Hexagonal Hf3Fe3Pb2Ge from first principles

This crystal was modelled from ScFeGe (P-62m) by replacing Sc by Hf, then replacing 66.7% of the Ge by Pb in an ordered pattern.

Method
PBEsol: plane-wave DFT (VASP), gave the structure
SevenNet-0: machine-learned potential, relaxed for itself
MS2: meta-GGA DFT (GPAW), at the PBEsol geometry

Computing times, on virtual CPUs of a shared server
Method | k-points | One run
PBEsol (VASP) | 6×6×9 | not given
MS2 (GPAW) | 6×6×9 | 6.4 min on 8 CPUs
SevenNet-0 | n/a | under 1 s on 1 CPU
One run is the wall time to compute the 9-atom cell from scratch, at fixed geometry with those k-points, plus any analysis of its bands, orbitals and charges, which differs between methods.

The density of states is a broadened average over interpolated bands, and can be 20% or more from the value at the Fermi level itself. The orbitals' densities at the program's own Fermi level add up to more than the PBEsol density of states. Two such values in three are over 10% too low, and some by half. The spins were started parallel, and another order may lie lower.

Structure
The crystal is hexagonal (P-6). Its primitive cell in POSCAR format:
Hf3Fe3Pb2Ge
1.0
7.1663 0 0
-3.5832 6.2062 0
0 0 3.5248
Hf Fe Pb Ge
3 3 2 1
Direct
0.5736 0.9681 0.5
0.3945 0.4264 0.5
0.0319 0.6055 0.5
0.2724 0.9735 0
0.7011 0.7276 0
0.0265 0.2989 0
0 0 0.5
0.6667 0.3333 0
0.3333 0.6667 0

Properties
Property | Method and value
Formation energy (eV/atom) | PBEsol gives −0.121, SevenNet-0 gives −0.075
Spin moment per atom (μB) | PBEsol gives 0.49, MS2 gives 0.54
Volume per atom (Å³) | PBEsol gives 17.42, SevenNet-0 gives 18.01
Bulk modulus (GPa) | SevenNet-0 gives 102
Density of states within 0.4 eV of E_F (states/eV per atom) | PBEsol gives 0.67, MS2 gives 0.54

It has no band gap in PBEsol, and the states at the Fermi level are mainly Fe d.

Stability
At 0 K, SevenNet-0 finds it unstable, with imaginary vibration in a supercell of 36 atoms (down to 85i cm⁻¹).